Relaxed structures: ZrSiO4

In ZrSiO4, one Zr atom in 8 was replaced by V or Sb. All runs used one cell of 48 atoms, in which the atoms and the lattice relaxed.

ZrSiO4 (I41/amd), relaxed in r2SCAN+D3(BJ):
{"group": "I4_1/amd", "origin": 2, "cell": {"a": 6.607, "c": 5.98}, "sites": [["O", "16h", 0, 0.0657, 0.696], ["Si", "4a", 0, 0.25, 0.875], ["Zr", "4b", 0, 0.25, 0.375]]}

ZrSiO4 (I41/amd), relaxed in HSE12s:
{"group": "I4_1/amd", "origin": 2, "cell": {"a": 6.589, "c": 5.943}, "sites": [["O", "16h", 0, 0.0665, 0.6953], ["Si", "4a", 0, 0.25, 0.875], ["Zr", "4b", 0, 0.25, 0.375]]}

V substituting for Zr in ZrSiO4 (I41/amd), 1 in 8, spin-polarized, relaxed in HSE06:
{"group": "I-42m", "cell": {"a": 9.308, "c": 11.869}, "sites": [["O", "8i", 0.0892, 0.0892, 0.1527], ["O", "8i", 0.0915, 0.0915, 0.6613], ["O", "8i", 0.1523, 0.1523, 0.9647], ["O", "8i", 0.161, 0.161, 0.4661], ["O", "16j", 0.0918, 0.4078, 0.0901], ["O", "16j", 0.1581, 0.3415, 0.285], ["Si", "4c", 0, 0.5, 0], ["Si", "4e", 0, 0, 0.2472], ["Si", "8i", 0.2459, 0.2459, 0.8759], ["V", "2a", 0, 0, 0], ["Zr", "2b", 0, 0, 0.5], ["Zr", "4d", 0, 0.5, 0.25], ["Zr", "8i", 0.2484, 0.2484, 0.1244]]}

V substituting for Zr in ZrSiO4 (I41/amd), 1 in 8, spin-polarized, relaxed in PBEsol:
{"group": "I-42m", "cell": {"a": 9.309, "c": 11.892}, "sites": [["O", "8i", 0.0896, 0.0896, 0.1526], ["O", "8i", 0.0918, 0.0918, 0.6607], ["O", "8i", 0.152, 0.152, 0.9655], ["O", "8i", 0.1606, 0.1606, 0.4666], ["O", "16j", 0.0922, 0.4075, 0.0906], ["O", "16j", 0.1577, 0.3418, 0.2845], ["Si", "4c", 0, 0.5, 0], ["Si", "4e", 0, 0, 0.2474], ["Si", "8i", 0.2458, 0.2458, 0.876], ["V", "2a", 0, 0, 0], ["Zr", "2b", 0, 0, 0.5], ["Zr", "4d", 0, 0.5, 0.25], ["Zr", "8i", 0.2485, 0.2485, 0.1245]]}

V substituting for Zr in ZrSiO4 (I41/amd), 1 in 8, spin-polarized, relaxed in r2SCAN:
{"group": "I-42m", "cell": {"a": 9.32, "c": 11.914}, "sites": [["O", "8i", 0.0896, 0.0896, 0.1538], ["O", "8i", 0.0917, 0.0917, 0.6616], ["O", "8i", 0.1523, 0.1523, 0.9644], ["O", "8i", 0.1608, 0.1608, 0.4656], ["O", "16j", 0.092, 0.4077, 0.0897], ["O", "16j", 0.158, 0.3418, 0.2854], ["Si", "4c", 0, 0.5, 0], ["Si", "4e", 0, 0, 0.2474], ["Si", "8i", 0.2459, 0.2459, 0.8759], ["V", "2a", 0, 0, 0], ["Zr", "2b", 0, 0, 0.5], ["Zr", "4d", 0, 0.5, 0.25], ["Zr", "8i", 0.2485, 0.2485, 0.1244]]}

V substituting for Zr in ZrSiO4 (I41/amd), 1 in 8, spin-polarized, relaxed in r2SCAN+D3(BJ):
{"group": "I-42m", "cell": {"a": 9.295, "c": 11.897}, "sites": [["O", "8i", 0.0897, 0.0897, 0.1539], ["O", "8i", 0.0918, 0.0918, 0.6617], ["O", "8i", 0.152, 0.152, 0.9644], ["O", "8i", 0.1607, 0.1607, 0.4656], ["O", "16j", 0.0921, 0.4075, 0.0896], ["O", "16j", 0.1579, 0.3419, 0.2855], ["Si", "4c", 0, 0.5, 0], ["Si", "4e", 0, 0, 0.2474], ["Si", "8i", 0.2458, 0.2458, 0.8759], ["V", "2a", 0, 0, 0], ["Zr", "2b", 0, 0, 0.5], ["Zr", "4d", 0, 0.5, 0.25], ["Zr", "8i", 0.2485, 0.2485, 0.1245]]}

V substituting for Zr in ZrSiO4 (I41/amd), 1 in 8, spin-polarized, relaxed in HSE12s:
{"group": "I-42m", "cell": {"a": 9.266, "c": 11.822}, "sites": [["O", "8i", 0.0892, 0.0892, 0.1529], ["O", "8i", 0.0914, 0.0914, 0.6615], ["O", "8i", 0.1519, 0.1519, 0.9644], ["O", "8i", 0.1613, 0.1613, 0.466], ["O", "16j", 0.0918, 0.4077, 0.0899], ["O", "16j", 0.1583, 0.3417, 0.2852], ["Si", "4c", 0, 0.5, 0], ["Si", "4e", 0, 0, 0.2471], ["Si", "8i", 0.2457, 0.2457, 0.876], ["V", "2a", 0, 0, 0], ["Zr", "2b", 0, 0, 0.5], ["Zr", "4d", 0, 0.5, 0.25], ["Zr", "8i", 0.2484, 0.2484, 0.1245]]}

Sb substituting for Zr in ZrSiO4 (I41/amd), 1 in 8, spin-polarized, relaxed in HSE06:
{"group": "I-42m", "cell": {"a": 9.369, "c": 11.965}, "sites": [["O", "8i", 0.0917, 0.0917, 0.6587], ["O", "8i", 0.0932, 0.0932, 0.1636], ["O", "8i", 0.1581, 0.1581, 0.4643], ["O", "8i", 0.16, 0.16, 0.9675], ["O", "16j", 0.0913, 0.4079, 0.5902], ["O", "16j", 0.1568, 0.3405, 0.7852], ["Sb", "2a", 0, 0, 0], ["Si", "4c", 0, 0.5, 0], ["Si", "4e", 0, 0, 0.2515], ["Si", "8i", 0.2499, 0.2499, 0.3747], ["Zr", "2b", 0, 0, 0.5], ["Zr", "4d", 0, 0.5, 0.25], ["Zr", "8i", 0.2494, 0.2494, 0.6254]]}

Sb substituting for Zr in ZrSiO4 (I41/amd), 1 in 8, spin-polarized, relaxed in PBEsol:
{"group": "I-42m", "cell": {"a": 9.374, "c": 11.989}, "sites": [["O", "8i", 0.0921, 0.0921, 0.6581], ["O", "8i", 0.0938, 0.0938, 0.1636], ["O", "8i", 0.1574, 0.1574, 0.4646], ["O", "8i", 0.1606, 0.1606, 0.9685], ["O", "16j", 0.0914, 0.4075, 0.5907], ["O", "16j", 0.1563, 0.3407, 0.7846], ["Sb", "2a", 0, 0, 0], ["Si", "4c", 0, 0.5, 0], ["Si", "4e", 0, 0, 0.2517], ["Si", "8i", 0.2496, 0.2496, 0.3746], ["Zr", "2b", 0, 0, 0.5], ["Zr", "4d", 0, 0.5, 0.25], ["Zr", "8i", 0.2492, 0.2492, 0.6254]]}

Sb substituting for Zr in ZrSiO4 (I41/amd), 1 in 8, spin-polarized, relaxed in r2SCAN:
{"group": "I-42m", "cell": {"a": 9.378, "c": 12.01}, "sites": [["O", "8i", 0.0919, 0.0919, 0.6591], ["O", "8i", 0.0934, 0.0934, 0.1641], ["O", "8i", 0.1579, 0.1579, 0.4637], ["O", "8i", 0.16, 0.16, 0.9672], ["O", "16j", 0.0914, 0.4077, 0.5897], ["O", "16j", 0.1565, 0.3406, 0.7857], ["Sb", "2a", 0, 0, 0], ["Si", "4c", 0, 0.5, 0], ["Si", "4e", 0, 0, 0.2515], ["Si", "8i", 0.2499, 0.2499, 0.3747], ["Zr", "2b", 0, 0, 0.5], ["Zr", "4d", 0, 0.5, 0.25], ["Zr", "8i", 0.2494, 0.2494, 0.6254]]}

Sb substituting for Zr in ZrSiO4 (I41/amd), 1 in 8, spin-polarized, relaxed in r2SCAN+D3(BJ):
{"group": "I-42m", "cell": {"a": 9.353, "c": 11.992}, "sites": [["O", "8i", 0.092, 0.092, 0.6592], ["O", "8i", 0.0935, 0.0935, 0.1641], ["O", "8i", 0.1578, 0.1578, 0.4637], ["O", "8i", 0.1598, 0.1598, 0.9672], ["O", "16j", 0.0915, 0.4076, 0.5897], ["O", "16j", 0.1563, 0.3406, 0.7857], ["Sb", "2a", 0, 0, 0], ["Si", "4c", 0, 0.5, 0], ["Si", "4e", 0, 0, 0.2516], ["Si", "8i", 0.25, 0.25, 0.8747], ["Zr", "2b", 0, 0, 0.5], ["Zr", "4d", 0, 0.5, 0.25], ["Zr", "8i", 0.2494, 0.2494, 0.6254]]}

Sb substituting for Zr in ZrSiO4 (I41/amd), 1 in 8, spin-polarized, relaxed in HSE12s:
{"group": "I-42m", "cell": {"a": 9.326, "c": 11.916}, "sites": [["O", "8i", 0.0917, 0.0917, 0.6589], ["O", "8i", 0.0931, 0.0931, 0.1636], ["O", "8i", 0.1583, 0.1583, 0.4642], ["O", "8i", 0.1596, 0.1596, 0.9672], ["O", "16j", 0.0913, 0.408, 0.59], ["O", "16j", 0.1567, 0.3403, 0.7854], ["Sb", "2a", 0, 0, 0], ["Si", "4c", 0, 0.5, 0], ["Si", "4e", 0, 0, 0.2515], ["Si", "8i", 0.2499, 0.2499, 0.8748], ["Zr", "2b", 0, 0, 0.5], ["Zr", "4d", 0, 0.5, 0.25], ["Zr", "8i", 0.2495, 0.2495, 0.6254]]}
